Relaxed structures: Zr2TaGe6

Films of Zr2TaGe6 with (001) faces were cut to different thicknesses. Each has the bulk's composition, and bare surfaces. Indices refer to the conventional cell of the ordered crystal (C222). On the hexagonal axes of the simpler crystal in which Zr and Ta aren't told apart, (001) is of the type {0001}. The in-plane lattice was held at the bulk's, and all atoms relaxed.

Zr2TaGe6 (C222), relaxed in r2SCAN+rVV10:
{"group": "C222", "cell": {"a": 5.052, "b": 8.788, "c": 6.954}, "sites": [["Ge", "4g", 0, 0.3343, 0], ["Ge", "8l", 0.2439, 0.4194, 0.3281], ["Ta", "2a", 0, 0, 0], ["Zr", "4k", 0.25, 0.25, 0.6666]]}

The (001) surface of Zr2TaGe6 (C222), 6.9 Å film, relaxed in r2SCAN:
9
Lattice="5.0857 0.0027 0 -2.5287 4.3934 0 0 0 17.6275" pbc="T T F"
Zr 2.543 0.001 6.529
Ge 0.065 1.447 6.506
Ge 2.492 2.949 6.506
Ta 0 0 8.814
Ge 2.615 1.505 8.814
Ge -0.058 2.891 8.814
Ge 3.802 0.673 11.121
Zr 1.279 2.198 11.099
Ge -1.245 3.723 11.121

The (001) surface of Zr2TaGe6 (C222), 6.9 Å film, relaxed in PBEsol:
9
Lattice="5.0408 0 0 -2.5087 4.3587 0 0 0 17.6275" pbc="T T F"
Zr 2.52 0 6.536
Ge 0.046 1.442 6.513
Ge 2.486 2.917 6.513
Ta 0 0 8.814
Ge 2.576 1.483 8.814
Ge -0.044 2.876 8.814
Ge 3.771 0.684 11.115
Zr 1.266 2.179 11.092
Ge -1.239 3.674 11.115

The (001) surface of Zr2TaGe6 (C222), 6.9 Å film, relaxed in r2SCAN+rVV10:
9
Lattice="5.0682 0.0025 0 -2.5201 4.3786 0 0 0 17.6275" pbc="T T F"
Zr 2.534 0.001 6.528
Ge 0.06 1.444 6.51
Ge 2.488 2.938 6.51
Ta 0 0 8.814
Ge 2.603 1.498 8.814
Ge -0.055 2.883 8.814
Ge 3.79 0.676 11.118
Zr 1.274 2.191 11.1
Ge -1.242 3.705 11.118

The (001) surface of Zr2TaGe6 (C222), 13.9 Å film, relaxed in r2SCAN:
18
Lattice="5.0857 0.0027 0 -2.5287 4.3934 0 0 0 24.567" pbc="T T F"
Zr 2.543 0.001 6.456
Ge 0.043 1.377 6.494
Ge 2.514 3.019 6.494
Ge 2.585 1.487 8.749
Ge -0.028 2.909 8.749
Ta 0 0 8.868
Ge 3.809 0.77 11.106
Zr 1.279 2.198 11.085
Ge -1.252 3.626 11.106
Zr 2.543 0.001 13.482
Ge -0.023 1.489 13.461
Ge 2.58 2.907 13.461
Ta 0 0 15.699
Ge 2.584 1.489 15.818
Ge -0.027 2.907 15.818
Ge 3.874 0.657 18.074
Zr 1.279 2.198 18.111
Ge -1.317 3.739 18.074

The (001) surface of Zr2TaGe6 (C222), 13.9 Å film, relaxed in PBEsol:
18
Lattice="5.0408 0 0 -2.5087 4.3587 0 0 0 24.567" pbc="T T F"
Zr 2.52 0 6.478
Ge 0.033 1.388 6.519
Ge 2.499 2.971 6.519
Ge 2.554 1.466 8.771
Ge -0.022 2.892 8.771
Ta 0 0 8.874
Ge 3.776 0.756 11.114
Zr 1.266 2.179 11.094
Ge -1.244 3.603 11.114
Zr 2.52 0 13.473
Ge -0.018 1.473 13.453
Ge 2.55 2.885 13.453
Ta 0 0 15.693
Ge 2.551 1.472 15.796
Ge -0.019 2.887 15.796
Ge 3.824 0.668 18.048
Ge -1.292 3.691 18.048
Zr 1.266 2.179 18.089

The (001) surface of Zr2TaGe6 (C222), 13.9 Å film, relaxed in r2SCAN+rVV10:
18
Lattice="5.0682 0.0025 0 -2.5201 4.3786 0 0 0 24.567" pbc="T T F"
Zr 2.534 0.001 6.463
Ge 0.041 1.38 6.507
Ge 2.507 3.001 6.507
Ge 2.576 1.48 8.759
Ge -0.028 2.902 8.759
Ta 0 0 8.872
Ge 3.797 0.768 11.109
Zr 1.274 2.191 11.089
Ge -1.249 3.613 11.109
Zr 2.534 0.001 13.478
Ge -0.023 1.484 13.458
Ge 2.571 2.897 13.458
Ta 0 0 15.695
Ge 2.574 1.485 15.808
Ge -0.026 2.897 15.808
Ge 3.855 0.66 18.06
Zr 1.274 2.191 18.104
Ge -1.307 3.721 18.06

The (001) surface of Zr2TaGe6 (C222), 20.8 Å film, relaxed in r2SCAN:
27
Lattice="5.0857 0.0027 0 -2.5287 4.3934 0 0 0 31.5065" pbc="T T F"
Zr 2.543 0.001 6.447
Ge 0.04 1.379 6.476
Ge 2.517 3.017 6.476
Ge 2.582 1.491 8.737
Ge -0.025 2.905 8.737
Ta 0 0 8.849
Ge 3.809 0.775 11.085
Zr 1.279 2.198 11.077
Ge -1.252 3.622 11.085
Zr 2.543 0.001 13.434
Ge -0.031 1.477 13.463
Ge 2.588 2.919 13.463
Ta 0 0 15.753
Ge 2.557 1.472 15.753
Ge 0 2.924 15.753
Ge 3.824 0.772 18.044
Ge -1.267 3.624 18.044
Zr 1.279 2.198 18.072
Zr 2.543 0.001 20.429
Ge -0.026 1.492 20.422
Ge 2.583 2.904 20.422
Ta 0 0 22.658
Ge 2.586 1.483 22.77
Ge -0.029 2.913 22.77
Ge 3.873 0.661 25.031
Ge -1.316 3.735 25.031
Zr 1.279 2.198 25.059

The (001) surface of Zr2TaGe6 (C222), 20.8 Å film, relaxed in PBEsol:
27
Lattice="5.0408 0 0 -2.5087 4.3587 0 0 0 31.5065" pbc="T T F"
Zr 2.52 0 6.482
Ge 0.032 1.391 6.518
Ge 2.5 2.968 6.518
Ge 2.552 1.469 8.773
Ge -0.02 2.89 8.773
Ta 0 0 8.872
Ge 3.777 0.76 11.11
Zr 1.266 2.179 11.1
Ge -1.245 3.598 11.11
Zr 2.52 0 13.444
Ge -0.024 1.463 13.468
Ge 2.556 2.895 13.468
Ta 0 0 15.753
Ge 2.532 1.457 15.753
Ge 0 2.901 15.753
Ge 3.788 0.756 18.038
Ge -1.256 3.603 18.038
Zr 1.266 2.179 18.063
Zr 2.52 0 20.407
Ge -0.023 1.475 20.396
Ge 2.555 2.884 20.396
Ta 0 0 22.635
Ge 2.552 1.469 22.733
Ge -0.02 2.89 22.733
Ge 3.822 0.671 24.988
Zr 1.266 2.179 25.024
Ge -1.29 3.688 24.988

The (001) surface of Zr2TaGe6 (C222), 20.8 Å film, relaxed in r2SCAN+rVV10:
27
Lattice="5.0682 0.0025 0 -2.5201 4.3786 0 0 0 31.5065" pbc="T T F"
Zr 2.534 0.001 6.461
Ge 0.038 1.383 6.498
Ge 2.51 2.998 6.498
Ge 2.573 1.483 8.754
Ge -0.025 2.898 8.754
Ta 0 0 8.862
Ge 3.797 0.772 11.097
Zr 1.274 2.191 11.088
Ge -1.249 3.609 11.097
Zr 2.534 0.001 13.44
Ge -0.031 1.473 13.467
Ge 2.579 2.908 13.467
Ta 0 0 15.753
Ge 2.549 1.467 15.753
Ge -0.001 2.914 15.753
Ge 3.81 0.769 18.039
Ge -1.262 3.612 18.039
Zr 1.274 2.191 18.067
Zr 2.534 0.001 20.418
Ge -0.027 1.486 20.41
Ge 2.575 2.895 20.41
Ta 0 0 22.645
Ge 2.575 1.48 22.752
Ge -0.027 2.901 22.752
Ge 3.853 0.664 25.009
Zr 1.274 2.191 25.045
Ge -1.305 3.717 25.009
